Relaxed structures: La2Pd5P2

One point defect at a time was put into La2Pd5P2: P interstitial; C interstitial. The perfect cell has 36 atoms. Its lattice was held, and the atoms relaxed.

A neutral P interstitial in La2Pd5P2 (P4/mmm), 36-atom cell, relaxed in r2SCAN:
{"group": "I4mm", "cell": {"a": 8.496, "c": 18.113}, "sites": [["La", "8c", 0.2419, 0.2419, 0.7532], ["La", "8c", 0.2482, 0.2482, 0.5051], ["P", "2a", 0, 0, 0.0915], ["P", "2a", 0, 0, 0.437], ["P", "2a", 0, 0, 0.5694], ["P", "2a", 0, 0, 0.8187], ["P", "2a", 0, 0, 0.97], ["P", "4b", 0, 0.5, 0.0558], ["P", "4b", 0, 0.5, 0.4314], ["Pd", "2a", 0, 0, 0.2549], ["Pd", "2a", 0, 0, 0.6951], ["Pd", "4b", 0, 0.5, 0.2563], ["Pd", "8d", 0, 0.2467, 0.3701], ["Pd", "8d", 0, 0.251, 0.8798], ["Pd", "8d", 0, 0.2537, 0.141], ["Pd", "8d", 0, 0.2772, 0.6285]]}

A neutral P interstitial in La2Pd5P2 (P4/mmm), 36-atom cell, relaxed in PBEsol:
{"group": "I4mm", "cell": {"a": 8.391, "c": 17.94}, "sites": [["La", "8c", 0.2424, 0.2424, 0.7532], ["La", "8c", 0.2477, 0.2477, 0.5053], ["P", "2a", 0, 0, 0.0876], ["P", "2a", 0, 0, 0.4362], ["P", "2a", 0, 0, 0.5686], ["P", "2a", 0, 0, 0.8186], ["P", "2a", 0, 0, 0.9649], ["P", "4b", 0, 0.5, 0.0581], ["P", "4b", 0, 0.5, 0.4339], ["Pd", "2a", 0, 0, 0.2547], ["Pd", "2a", 0, 0, 0.696], ["Pd", "4b", 0, 0.5, 0.2563], ["Pd", "8d", 0, 0.2479, 0.3698], ["Pd", "8d", 0, 0.2511, 0.8801], ["Pd", "8d", 0, 0.253, 0.1404], ["Pd", "8d", 0, 0.2752, 0.6291]]}

A neutral C interstitial in La2Pd5P2 (P4/mmm), 36-atom cell, relaxed in r2SCAN:
{"group": "Imm2", "cell": {"a": 8.496, "b": 18.113, "c": 8.496}, "sites": [["C", "2a", 0, 0, 0.9674], ["La", "4c", 0.2368, 0, 0.7564], ["La", "4c", 0.2388, 0, 0.2317], ["La", "8e", 0.2482, 0.2482, 0.2427], ["P", "4d", 0, 0.0651, 0.5037], ["P", "4d", 0, 0.0932, 0.9996], ["P", "4d", 0, 0.4348, 0.4918], ["P", "4d", 0, 0.4365, 0.9933], ["Pd", "4d", 0, 0.1341, 0.2611], ["Pd", "4d", 0, 0.1416, 0.7401], ["Pd", "4d", 0, 0.2499, 0.4934], ["Pd", "4d", 0, 0.2543, 0.9917], ["Pd", "4d", 0, 0.3687, 0.2403], ["Pd", "4d", 0, 0.3708, 0.7445], ["Pd", "8e", 0.2398, 0.3618, 0.4899], ["Pd", "8e", 0.2479, 0.3698, 0.9962]]}

A neutral C interstitial in La2Pd5P2 (P4/mmm), 36-atom cell, relaxed in PBEsol:
{"group": "Imm2", "cell": {"a": 8.391, "b": 17.94, "c": 8.391}, "sites": [["C", "2a", 0, 0, 0.9863], ["La", "4c", 0.2369, 0, 0.7568], ["La", "4c", 0.2372, 0, 0.2309], ["La", "8e", 0.2497, 0.2496, 0.2438], ["P", "4d", 0, 0.0648, 0.4963], ["P", "4d", 0, 0.0943, 0.9955], ["P", "4d", 0, 0.4352, 0.4933], ["P", "4d", 0, 0.4363, 0.9938], ["Pd", "4d", 0, 0.1377, 0.2565], ["Pd", "4d", 0, 0.1393, 0.7346], ["Pd", "4d", 0, 0.25, 0.4939], ["Pd", "4d", 0, 0.2534, 0.9937], ["Pd", "4d", 0, 0.3691, 0.2415], ["Pd", "4d", 0, 0.3696, 0.7457], ["Pd", "8e", 0.2391, 0.3615, 0.4931], ["Pd", "8e", 0.2479, 0.3694, 0.9945]]}
